Relaxed structures: WMoS4

In a sheet of WMoS4, every S atom was replaced by O, Se or Te. Each began in the structure of WMoS4, and the atoms and the in-plane lattice relaxed within its symmetry.

A sheet of WMoO4, relaxed in PBE (GPAW):
6
Lattice="-2.8291 0 0 0 -4.9006 0 0 0 15.5649" pbc="T T F"
O 0 -3.282 6.554
O -1.415 -0.801 6.552
W -1.415 -4.093 7.782
Mo 0 -1.623 7.782
O 0 -3.282 9.011
O -1.415 -0.801 9.013

A sheet of WMoSe4, held on the lattice of WMoS4, relaxed in PBE (GPAW):
6
Lattice="-3.1864 0 0 0 -5.5204 0 0 0 16.1356" pbc="T T F"
Se 0 -3.676 6.345
Se -1.593 -0.923 6.345
W -1.593 -4.604 8.068
Mo 0 -1.836 8.068
Se 0 -3.676 9.792
Se -1.593 -0.923 9.792
